Relaxed structures: MnAu12Ag3

In MnAu12Ag3, one Ag atom in 6 (site 1 of 2) was replaced by Cu, Zn or In. All runs used one cell of 32 atoms, in which the atoms and the lattice relaxed.

MnAu12Ag3 (P4/mmm), spin-polarized, relaxed in PBEsol:
{"group": "P4/mmm", "cell": {"a": 4.098, "c": 15.971}, "sites": [["Ag", "1b", 0, 0, 0.5], ["Ag", "2g", 0, 0, 0.2488], ["Au", "1c", 0.5, 0.5, 0], ["Au", "1d", 0.5, 0.5, 0.5], ["Au", "2h", 0.5, 0.5, 0.2482], ["Au", "4i", 0, 0.5, 0.1214], ["Au", "4i", 0, 0.5, 0.3742], ["Mn", "1a", 0, 0, 0]]}

MnAu12Ag3 (P4/mmm), spin-polarized, relaxed in r2SCAN:
{"group": "P4/mmm", "cell": {"a": 4.152, "c": 16.098}, "sites": [["Ag", "1b", 0, 0, 0.5], ["Ag", "2g", 0, 0, 0.2493], ["Au", "1c", 0.5, 0.5, 0], ["Au", "1d", 0.5, 0.5, 0.5], ["Au", "2h", 0.5, 0.5, 0.2487], ["Au", "4i", 0, 0.5, 0.1219], ["Au", "4i", 0, 0.5, 0.3744], ["Mn", "1a", 0, 0, 0]]}

Cu substituting for Ag (site 1 of 2) in MnAu12Ag3 (P4/mmm), 1 in 6, spin-polarized, relaxed in PBEsol:
{"group": "I4/mmm", "cell": {"a": 5.792, "c": 31.713}, "sites": [["Ag", "2a", 0, 0, 0], ["Ag", "4e", 0, 0, 0.1237], ["Ag", "4e", 0, 0, 0.3744], ["Au", "4c", 0, 0.5, 0], ["Au", "4d", 0, 0.5, 0.25], ["Au", "8g", 0, 0.5, 0.1249], ["Au", "16m", 0.2458, 0.2458, 0.4386], ["Au", "16m", 0.2491, 0.2491, 0.1888], ["Cu", "2b", 0, 0, 0.5], ["Mn", "4e", 0, 0, 0.2503]]}

Cu substituting for Ag (site 1 of 2) in MnAu12Ag3 (P4/mmm), 1 in 6, spin-polarized, relaxed in r2SCAN:
{"group": "I4/mmm", "cell": {"a": 5.877, "c": 31.864}, "sites": [["Ag", "2a", 0, 0, 0], ["Ag", "4e", 0, 0, 0.1231], ["Ag", "4e", 0, 0, 0.3745], ["Au", "4c", 0, 0.5, 0], ["Au", "4d", 0, 0.5, 0.25], ["Au", "8g", 0, 0.5, 0.1245], ["Au", "16m", 0.2449, 0.2449, 0.4389], ["Au", "16m", 0.2488, 0.2488, 0.1885], ["Cu", "2b", 0, 0, 0.5], ["Mn", "4e", 0, 0, 0.2504]]}

Zn substituting for Ag (site 1 of 2) in MnAu12Ag3 (P4/mmm), 1 in 6, spin-polarized, relaxed in PBEsol:
{"group": "I4/mmm", "cell": {"a": 5.801, "c": 31.72}, "sites": [["Ag", "2a", 0, 0, 0], ["Ag", "4e", 0, 0, 0.1243], ["Ag", "4e", 0, 0, 0.374], ["Au", "4c", 0, 0.5, 0], ["Au", "4d", 0, 0.5, 0.25], ["Au", "8g", 0, 0.5, 0.1253], ["Au", "16m", 0.2464, 0.2464, 0.4381], ["Au", "16m", 0.2491, 0.2491, 0.189], ["Mn", "4e", 0, 0, 0.2504], ["Zn", "2b", 0, 0, 0.5]]}

Zn substituting for Ag (site 1 of 2) in MnAu12Ag3 (P4/mmm), 1 in 6, spin-polarized, relaxed in r2SCAN:
{"group": "I4/mmm", "cell": {"a": 5.882, "c": 31.906}, "sites": [["Ag", "2a", 0, 0, 0], ["Ag", "4e", 0, 0, 0.1237], ["Ag", "4e", 0, 0, 0.374], ["Au", "4c", 0, 0.5, 0], ["Au", "4d", 0, 0.5, 0.25], ["Au", "8g", 0, 0.5, 0.125], ["Au", "16m", 0.2455, 0.2455, 0.4384], ["Au", "16m", 0.2486, 0.2486, 0.1887], ["Mn", "4e", 0, 0, 0.2505], ["Zn", "2b", 0, 0, 0.5]]}

In substituting for Ag (site 1 of 2) in MnAu12Ag3 (P4/mmm), 1 in 6, spin-polarized, relaxed in PBEsol:
{"group": "I4/mmm", "cell": {"a": 5.808, "c": 32.035}, "sites": [["Ag", "2a", 0, 0, 0], ["Ag", "4e", 0, 0, 0.1266], ["Ag", "4e", 0, 0, 0.3734], ["Au", "4c", 0, 0.5, 0], ["Au", "4d", 0, 0.5, 0.25], ["Au", "8g", 0, 0.5, 0.1268], ["Au", "16m", 0.2493, 0.2493, 0.0639], ["Au", "16m", 0.2498, 0.2498, 0.1897], ["In", "2b", 0, 0, 0.5], ["Mn", "4e", 0, 0, 0.2501]]}

In substituting for Ag (site 1 of 2) in MnAu12Ag3 (P4/mmm), 1 in 6, spin-polarized, relaxed in r2SCAN:
{"group": "I4/mmm", "cell": {"a": 5.873, "c": 32.362}, "sites": [["Ag", "2a", 0, 0, 0], ["Ag", "4e", 0, 0, 0.1261], ["Ag", "4e", 0, 0, 0.3736], ["Au", "4c", 0, 0.5, 0], ["Au", "4d", 0, 0.5, 0.25], ["Au", "8g", 0, 0.5, 0.1265], ["Au", "16m", 0.2494, 0.2494, 0.1895], ["Au", "16m", 0.2495, 0.2495, 0.0637], ["In", "2b", 0, 0, 0.5], ["Mn", "4e", 0, 0, 0.2502]]}
